Crystal record: Ta2Mn3Si (P63/mmc)

The starting structure is a calculated one, made by putting other elements into a structure from the Materials Project or the Crystallography Open Database and relaxing it with the learned potential PET-OMat.

How was it computed?
PBEsol: plane-wave DFT, gave the structure
HSE06: hybrid DFT, at the PBEsol geometry
PET-OMat-S: machine-learned potential, relaxed for itself
r2SCAN: meta-GGA DFT, relaxed for itself

Computing times, on virtual CPUs of a shared Intel Xeon server
Method | k-points | One run
PBEsol | 7×7×4 | 2.9 min on 1 CPU
r2SCAN | 7×7×4 | 3.2 min on 1 CPU
HSE06 | 7×7×4 | 2.1 min on 12 CPUs
HISS | 7×7×4 | 3.3 min on 12 CPUs
PET-OMat-S | n/a | under 1 s on 1 CPU
PBEsol+DMFT (w2dynamics) | 8×8×4 | not given
One run is the wall time to compute the 12-atom cell from scratch, at fixed geometry with those k-points, plus any analysis of its bands, orbitals and charges, which differs between methods. DMFT's k-points and times are for primitive cells, which can have fewer atoms, and one run covers its bands and all the iterations of its loop.

The formation energy's elemental references include antiferromagnetic fcc Mn. HSE06 tends to make a metal's bands too wide and its moments too large, so a GGA is often nearer to measurement. The density of states is a broadened average over interpolated bands, and can be 20% or more from the value at the Fermi level itself. Bulk Ta2Mn3Si was computed with parallel spins. At its relaxed geometry under PBEsol, the lower of two antiparallel starts ends within 15 meV per magnetic atom, so the true order is left open.

What does the calculation predict?
Property | PBEsol | HSE06 | PET-OMat-S | r2SCAN
Formation energy (eV/atom) | −0.497 | n/a | −0.457 | n/a
Spin moment per atom (μB) | 0.46 | 0.95 | n/a | 0.60
Volume per atom (Å³) | 12.94 | n/a | 13.20 | n/a
Bulk modulus (GPa) | 256 | n/a | 201 | n/a
Density of states within 0.4 eV of E_F (states/eV per atom) | 0.97 | 0.43 | n/a | 0.72
Shear modulus (GPa) | 123 | n/a | 86 | n/a

It has no band gap in PBEsol, and the states at the Fermi level are mainly Mn d. It has none in HSE06 or HISS either. Dynamical mean-field theory (PBEsol+DMFT in w2dynamics; U = 6 eV and J = 0.76 eV on Mn d) describes the paramagnet at 600 K. Such results depend on U and J. The paramagnet is a metal whose quasiparticles are damped, so its mass enhancement is rough. It has a mass enhancement of 2.0 and unscreened d moments of up to 0.9 μB.

What is known of its stability?
At 0 K, PBEsol finds no imaginary vibration at the zone centre.

Where are the atoms?
The crystal is hexagonal, P63/mmc (No. 194), with a = 4.804 Å, c = 7.767 Å. Its sites are Si 2a (0, 0, 0); Mn 6h (0.3431, 0.1715, 1/4); Ta 4f (1/3, 2/3, 0.063).